Relaxed structures: LaZrNO2

One point defect at a time was put into LaZrNO2: O vacancy; N interstitial; O interstitial. The perfect cell has 40 atoms. Its lattice was held, and the atoms relaxed.

LaZrNO2 (Pnma), relaxed in HSE06:
{"group": "Pnma", "cell": {"a": 5.762, "b": 8.47, "c": 5.726}, "sites": [["La", "4c", 0.031, 0.75, 0.5118], ["N", "4c", 0.0264, 0.25, 0.0725], ["O", "8d", 0.1825, 0.0321, 0.6823], ["Zr", "4a", 0, 0, 0]]}

A neutral O vacancy in LaZrNO2 (Pnma), 40-atom cell, relaxed in HSE06:
39
Lattice="-5.762 0 5.7256 5.762 0 5.7256 0 8.4702 0" pbc="T T T"
Zr 0.002 0.013 0.011
N -0.11 2.122 0.427
O 1.058 8.188 1.821
La 0.175 2.101 2.829
Zr -2.881 0.001 2.875
Zr -2.872 4.241 2.858
La -0.208 6.362 2.944
Zr 2.879 8.465 2.873
N 3.027 6.34 3.269
N -2.756 6.35 3.253
O -1.047 0.231 3.894
O -1.022 3.999 3.867
O -3.947 3.949 4.636
O -3.944 0.286 4.674
O 1.827 0.257 4.693
O 1.829 3.973 4.657
N 0.147 6.355 5.319
Zr -0.026 0.005 5.729
Zr -0.009 4.234 5.718
La -3.07 6.344 5.697
La 2.68 6.361 5.669
La 3.055 2.102 5.796
La -2.786 2.157 5.846
N -0.146 2.119 6.119
O -1.818 4.49 6.77
O 3.966 4.509 6.761
O -1.837 8.212 6.782
O 3.931 8.203 6.767
O 1.072 4.513 7.514
O 1.044 8.207 7.546
N -3.051 2.122 8.214
N 2.737 2.113 8.155
La 0.202 2.106 8.508
Zr -2.853 4.237 8.608
La -0.144 6.359 8.656
O -1.051 0.263 9.64
O -1.012 3.957 9.597
N 0.169 6.337 11.056
Zr -0.01 4.243 11.417

A neutral O vacancy in LaZrNO2 (Pnma), 40-atom cell, relaxed in PBEsol:
39
Lattice="-5.7297 0 5.702 5.7297 0 5.702 0 8.4428 0" pbc="T T T"
Zr 0.001 0.014 0.014
N -0.099 2.121 0.445
O 1.038 8.161 1.832
La 0.18 2.08 2.84
Zr -2.856 4.226 2.849
Zr -2.868 0.002 2.863
La -0.22 6.345 2.922
Zr 2.864 8.437 2.864
N -2.75 6.329 3.242
N 3.007 6.32 3.255
O -0.992 3.992 3.823
O -1.027 0.218 3.861
O -3.914 3.935 4.632
O 1.831 3.961 4.649
O -3.909 0.282 4.671
O 1.829 0.259 4.688
N 0.146 6.335 5.285
La 2.662 6.338 5.647
Zr -0.027 0 5.707
Zr -0.014 4.223 5.692
La -3.057 6.33 5.67
La -2.768 2.145 5.823
La 3.04 2.096 5.772
N -0.144 2.112 6.087
O -1.826 4.472 6.726
O 3.931 4.493 6.721
O -1.843 8.195 6.739
O 3.895 8.177 6.727
O 1.05 4.496 7.496
O 1.023 8.182 7.528
N 2.718 2.105 8.118
N -3.038 2.12 8.179
La 0.207 2.099 8.466
Zr -2.828 4.221 8.575
La -0.141 6.34 8.626
O -0.991 3.956 9.544
O -1.03 0.265 9.588
N 0.17 6.319 11.019
Zr -0.012 4.22 11.367

A neutral O vacancy in LaZrNO2 (Pnma), 40-atom cell, relaxed in r2SCAN:
39
Lattice="-5.7775 0 5.7417 5.7775 0 5.7417 0 8.4908 0" pbc="T T T"
Zr 0.001 0.014 0.012
N -0.101 2.129 0.435
O 1.061 8.208 1.828
La 0.179 2.101 2.847
Zr -2.89 0 2.882
Zr -2.879 4.25 2.868
La -0.207 6.378 2.944
Zr 2.887 8.485 2.883
N -2.767 6.365 3.262
N 3.025 6.356 3.281
O -1.052 0.233 3.906
O -1.023 4.006 3.876
O -3.958 3.958 4.648
O -3.955 0.287 4.686
O 1.829 0.264 4.704
O 1.83 3.978 4.667
N 0.145 6.371 5.326
Zr -0.026 0.003 5.746
Zr -0.012 4.245 5.735
La -3.078 6.362 5.71
La 2.683 6.375 5.691
La 3.062 2.109 5.811
La -2.792 2.159 5.859
N -0.141 2.124 6.14
O -1.822 4.505 6.79
O 3.977 4.521 6.781
O -1.841 8.232 6.802
O 3.942 8.222 6.786
O 1.077 4.528 7.532
O 1.049 8.221 7.565
N -3.054 2.129 8.232
N 2.745 2.118 8.173
La 0.203 2.112 8.534
Zr -2.862 4.246 8.632
La -0.147 6.373 8.681
O -1.014 3.972 9.623
O -1.054 0.265 9.668
N 0.171 6.354 11.09
Zr -0.01 4.25 11.451

A neutral O vacancy in LaZrNO2 (Pnma), 40-atom cell, relaxed in r2SCAN+D3(BJ):
39
Lattice="-5.7584 0 5.7234 5.7584 0 5.7234 0 8.472 0" pbc="T T T"
Zr 0.002 0.014 0.013
N -0.099 2.125 0.434
O 1.053 8.192 1.826
La 0.179 2.096 2.843
Zr -2.88 0 2.871
Zr -2.87 4.24 2.858
La -0.203 6.36 2.928
Zr 2.878 8.467 2.873
N -2.761 6.351 3.249
N 3.009 6.342 3.267
O -1.048 0.233 3.893
O -1.02 3.996 3.863
O -3.942 3.951 4.638
O -3.94 0.285 4.674
O 1.825 0.265 4.692
O 1.824 3.969 4.653
N 0.142 6.356 5.309
Zr -0.024 0.002 5.728
Zr -0.012 4.236 5.717
La -3.064 6.349 5.691
La 2.678 6.36 5.675
La 3.054 2.107 5.787
La -2.778 2.151 5.835
N -0.139 2.119 6.118
O -1.819 4.496 6.766
O 3.963 4.511 6.76
O -1.838 8.215 6.777
O 3.926 8.205 6.761
O 1.07 4.517 7.512
O 1.042 8.202 7.544
N 2.738 2.114 8.148
N -3.039 2.124 8.207
La 0.199 2.108 8.51
Zr -2.857 4.238 8.6
La -0.146 6.357 8.653
O -1.049 0.264 9.636
O -1.013 3.963 9.595
N 0.167 6.341 11.06
Zr -0.005 4.24 11.42

A neutral N interstitial in LaZrNO2 (Pnma), 40-atom cell, spin-polarized, relaxed in HSE06:
41
Lattice="-5.762 0 5.7256 5.762 0 5.7256 0 8.4702 0" pbc="T T T"
N -0.13 2.126 0.363
O 1.055 4.501 1.785
O 1.055 8.222 1.785
Zr -2.858 0.064 2.842
La 0.263 2.126 2.813
Zr -2.858 4.189 2.842
La -0.156 6.362 2.951
N -2.786 6.362 3.149
N 2.558 6.362 3.543
O -1.061 0.294 3.83
O -1.061 3.959 3.83
O -4.049 0.309 4.526
O -4.049 3.944 4.526
O 1.702 0.433 4.57
O 1.702 3.82 4.57
N 0.007 6.362 5.328
Zr 5.736 -0.001 5.728
Zr -0.054 0.065 5.697
La 2.974 2.126 5.75
Zr -0.054 4.188 5.697
Zr 5.736 4.253 5.728
La -2.973 6.362 5.657
La -2.763 2.126 5.792
La 2.528 6.362 5.959
N -0.139 2.126 6.197
O -1.954 4.309 6.554
O -1.954 8.414 6.554
O 3.881 4.491 6.694
O 3.881 8.232 6.694
O 1.106 4.584 7.416
O 1.106 8.139 7.416
N 2.668 2.126 8.112
N -2.981 2.126 8.188
N -2.403 6.362 8.219
Zr -2.862 0.03 8.543
Zr -2.862 4.223 8.543
La 0.176 2.126 8.585
La 0.085 6.362 8.733
O -1.062 0.175 9.572
O -1.062 4.078 9.572
N 0.234 6.362 11.086

A neutral N interstitial in LaZrNO2 (Pnma), 40-atom cell, spin-polarized, relaxed in PBEsol:
41
Lattice="-5.7297 0 5.702 5.7297 0 5.702 0 8.4428 0" pbc="T T T"
N -0.109 2.12 0.375
O 1.043 4.497 1.788
O 1.043 8.185 1.788
Zr -2.838 0.063 2.832
La 0.266 2.12 2.81
Zr -2.838 4.176 2.832
La -0.151 6.341 2.944
N -2.77 6.341 3.132
N 2.555 6.341 3.538
O -1.036 0.285 3.802
O -1.036 3.954 3.802
O -4.019 0.309 4.517
O -4.019 3.93 4.517
O 1.696 0.437 4.554
O 1.696 3.802 4.554
N 0.009 6.341 5.313
La -2.969 6.341 5.638
Zr -0.056 0.065 5.679
La 2.961 2.12 5.725
Zr -0.056 4.174 5.679
Zr 5.698 4.241 5.709
Zr 5.698 8.44 5.709
La -2.761 2.12 5.761
La 2.505 6.341 5.932
N -0.14 2.12 6.19
O -1.96 4.296 6.513
O -1.96 8.386 6.513
O 3.84 4.468 6.647
O 3.84 8.214 6.647
O 1.089 4.564 7.399
O 1.089 8.117 7.399
N -2.964 2.12 8.148
N 2.654 2.12 8.071
N -2.396 6.341 8.17
Zr -2.842 0.035 8.505
Zr -2.842 4.204 8.505
La 0.183 2.12 8.553
La 0.077 6.341 8.692
O -1.04 0.17 9.523
O -1.04 4.069 9.523
N 0.242 6.341 11.04

A neutral N interstitial in LaZrNO2 (Pnma), 40-atom cell, spin-polarized, relaxed in r2SCAN:
41
Lattice="-5.7775 0 5.7417 5.7775 0 5.7417 0 8.4908 0" pbc="T T T"
N -0.118 2.132 0.37
O 1.061 4.52 1.786
O 1.061 8.234 1.786
La 0.26 2.132 2.822
Zr -2.865 0.062 2.853
Zr -2.865 4.201 2.853
La -0.155 6.377 2.959
N -2.795 6.377 3.161
N 2.566 6.377 3.552
O -1.061 0.293 3.841
O -1.061 3.97 3.841
O -4.058 0.302 4.544
O -4.058 3.961 4.544
O 1.709 0.432 4.583
O 1.709 3.831 4.583
N 0.013 6.377 5.345
Zr 5.747 0 5.745
Zr -0.054 0.064 5.715
Zr -0.054 4.199 5.715
Zr 5.747 4.263 5.745
La -2.995 6.377 5.676
La -2.778 2.132 5.799
La 2.981 2.132 5.765
La 2.538 6.377 5.967
N -0.13 2.132 6.218
O -1.959 4.318 6.571
O -1.959 8.436 6.571
O 3.89 4.501 6.714
O 3.89 8.253 6.714
O 1.104 4.586 7.444
O 1.104 8.168 7.444
N 2.682 2.132 8.137
N -2.991 2.132 8.205
N -2.409 6.377 8.236
Zr -2.869 0.035 8.565
La 0.18 2.132 8.601
Zr -2.869 4.228 8.565
La 0.08 6.377 8.753
O -1.067 0.18 9.602
O -1.067 4.084 9.602
N 0.224 6.377 11.113

A neutral N interstitial in LaZrNO2 (Pnma), 40-atom cell, spin-polarized, relaxed in r2SCAN+D3(BJ):
41
Lattice="-5.7584 0 5.7234 5.7584 0 5.7234 0 8.472 0" pbc="T T T"
N -0.114 2.127 0.369
O 1.055 4.509 1.785
O 1.055 8.217 1.785
Zr -2.855 0.062 2.842
La 0.258 2.127 2.817
Zr -2.855 4.191 2.842
La -0.155 6.363 2.945
N -2.786 6.363 3.146
N 2.555 6.363 3.539
O -1.054 0.29 3.826
O -1.054 3.963 3.826
O -4.041 0.297 4.534
O -4.041 3.957 4.534
O 1.707 0.428 4.571
O 1.707 3.826 4.571
N 0.008 6.363 5.333
Zr 5.728 0 5.727
Zr -0.054 0.063 5.698
La 2.974 2.127 5.743
Zr -0.054 4.191 5.698
Zr 5.728 4.254 5.727
La -2.985 6.363 5.656
La -2.772 2.127 5.776
La 2.532 6.363 5.946
N -0.13 2.127 6.195
O -1.956 4.308 6.548
O -1.956 8.418 6.548
O 3.873 4.488 6.688
O 3.873 8.238 6.688
O 1.097 4.572 7.425
O 1.097 8.154 7.425
N 2.677 2.127 8.113
N -2.976 2.127 8.182
N -2.399 6.363 8.207
Zr -2.859 0.034 8.537
Zr -2.859 4.22 8.537
La 0.176 2.127 8.573
La 0.08 6.363 8.724
O -1.06 0.178 9.57
O -1.06 4.076 9.57
N 0.218 6.363 11.084

A neutral O interstitial in LaZrNO2 (Pnma), 40-atom cell, relaxed in HSE06:
41
Lattice="-5.762 0 5.7256 5.762 0 5.7256 0 8.4702 0" pbc="T T T"
Zr -0.004 0.016 0.025
Zr -0.004 4.266 0.025
N -0.125 2.141 0.387
O 1.081 4.494 1.81
O 1.081 8.259 1.81
La 0.265 2.141 2.837
Zr -2.832 0.07 2.872
Zr -2.832 4.212 2.872
La -0.074 6.376 2.979
N -2.814 6.376 3.189
N 2.538 6.376 3.562
O -1.037 0.298 3.87
O -1.037 3.985 3.87
O -4.013 0.329 4.575
O 1.737 0.415 4.622
O 1.737 3.868 4.622
O -4.013 3.954 4.575
N 0.03 6.376 5.378
Zr -0.033 0.071 5.738
Zr -0.033 4.212 5.738
La -2.964 6.376 5.661
La -2.743 2.141 5.842
La 2.995 2.141 5.785
La 2.578 6.376 5.946
N -0.133 2.141 6.213
O -1.933 4.332 6.625
O -1.933 8.42 6.625
O 3.909 4.508 6.731
O 3.909 8.245 6.731
O 1.113 4.564 7.467
O 1.113 8.188 7.467
N 2.701 2.141 8.149
O -2.306 6.376 8.16
N -2.974 2.141 8.271
Zr -2.852 0.026 8.591
La 0.205 2.141 8.602
Zr -2.852 4.256 8.591
La 0.126 6.376 8.758
O -1.035 0.169 9.595
O -1.035 4.113 9.595
N 0.267 6.376 11.126

A neutral O interstitial in LaZrNO2 (Pnma), 40-atom cell, relaxed in PBEsol:
41
Lattice="-5.7297 0 5.702 5.7297 0 5.702 0 8.4428 0" pbc="T T T"
Zr -0.007 0.014 0.03
Zr -0.007 4.255 0.03
N -0.105 2.134 0.4
O 1.067 4.487 1.817
O 1.067 8.225 1.817
La 0.273 2.134 2.834
Zr -2.813 0.072 2.86
Zr -2.813 4.196 2.86
La -0.078 6.356 2.971
N -2.798 6.356 3.164
N 2.538 6.356 3.563
O -1.014 0.291 3.84
O -1.014 3.978 3.84
O -3.98 0.327 4.566
O 1.732 0.417 4.608
O -3.98 3.942 4.566
O 1.732 3.851 4.608
N 0.021 6.356 5.358
La -2.954 6.356 5.634
Zr -0.036 0.071 5.718
Zr -0.036 4.197 5.718
La -2.739 2.134 5.814
La 2.986 2.134 5.757
La 2.55 6.356 5.928
N -0.142 2.134 6.203
O -1.939 4.32 6.584
O -1.939 8.391 6.584
O 3.867 4.483 6.682
O 3.867 8.228 6.682
O 1.096 4.549 7.447
O 1.096 8.162 7.447
N 2.681 2.134 8.104
O -2.301 6.356 8.111
N -2.951 2.134 8.238
Zr -2.83 0.026 8.555
La 0.207 2.134 8.571
Zr -2.83 4.243 8.555
La 0.121 6.356 8.72
O -1.009 0.167 9.545
O -1.009 4.102 9.545
N 0.276 6.356 11.082

A neutral O interstitial in LaZrNO2 (Pnma), 40-atom cell, relaxed in r2SCAN:
41
Lattice="-5.7775 0 5.7417 5.7775 0 5.7417 0 8.4908 0" pbc="T T T"
Zr -0.007 0.017 0.026
Zr -0.007 4.276 0.026
N -0.113 2.146 0.394
O 1.087 4.513 1.813
O 1.087 8.271 1.813
La 0.265 2.146 2.849
Zr -2.84 0.07 2.883
Zr -2.84 4.223 2.883
La -0.079 6.392 2.986
N -2.817 6.392 3.197
N 2.55 6.392 3.58
O -1.039 0.299 3.881
O -1.039 3.993 3.881
O -4.02 0.32 4.594
O 1.742 0.415 4.634
O 1.742 3.877 4.634
O -4.02 3.973 4.594
N 0.031 6.392 5.392
La -2.985 6.392 5.678
Zr -0.034 0.069 5.756
La -2.755 2.146 5.85
La 3.002 2.146 5.8
Zr -0.034 4.224 5.756
La 2.588 6.392 5.963
N -0.124 2.146 6.233
O -1.937 4.341 6.642
O -1.937 8.443 6.642
O 3.918 4.514 6.75
O 3.918 8.269 6.75
O 1.114 4.573 7.492
O 1.114 8.211 7.492
N 2.71 2.146 8.173
O -2.314 6.392 8.169
N -2.98 2.146 8.291
Zr -2.858 0.028 8.613
La 0.204 2.146 8.62
Zr -2.858 4.265 8.613
La 0.116 6.392 8.781
O -1.038 0.172 9.623
O -1.038 4.121 9.623
N 0.257 6.392 11.155

A neutral O interstitial in LaZrNO2 (Pnma), 40-atom cell, relaxed in r2SCAN+D3(BJ):
41
Lattice="-5.7584 0 5.7234 5.7584 0 5.7234 0 8.472 0" pbc="T T T"
Zr -0.008 0.016 0.027
Zr -0.008 4.267 0.027
N -0.107 2.142 0.392
O 1.081 4.502 1.811
O 1.081 8.253 1.811
La 0.264 2.142 2.843
Zr -2.831 0.07 2.873
Zr -2.831 4.213 2.873
La -0.083 6.378 2.973
N -2.805 6.378 3.181
N 2.545 6.378 3.569
O -1.031 0.296 3.865
O -1.031 3.987 3.865
O -4.004 0.314 4.583
O 1.74 0.411 4.622
O 1.74 3.873 4.622
O -4.004 3.969 4.583
N 0.025 6.378 5.38
Zr -0.034 0.068 5.738
Zr -0.034 4.215 5.738
La -2.975 6.378 5.658
La -2.751 2.142 5.827
La 2.993 2.142 5.778
La 2.58 6.378 5.944
N -0.124 2.142 6.211
O -1.934 4.33 6.619
O -1.934 8.425 6.619
O 3.901 4.501 6.724
O 3.901 8.254 6.724
O 1.107 4.559 7.472
O 1.107 8.196 7.472
N 2.704 2.142 8.15
O -2.305 6.378 8.138
N -2.965 2.142 8.269
Zr -2.848 0.027 8.585
La 0.199 2.142 8.593
Zr -2.848 4.256 8.585
La 0.115 6.378 8.752
O -1.03 0.171 9.59
O -1.03 4.113 9.59
N 0.251 6.378 11.126
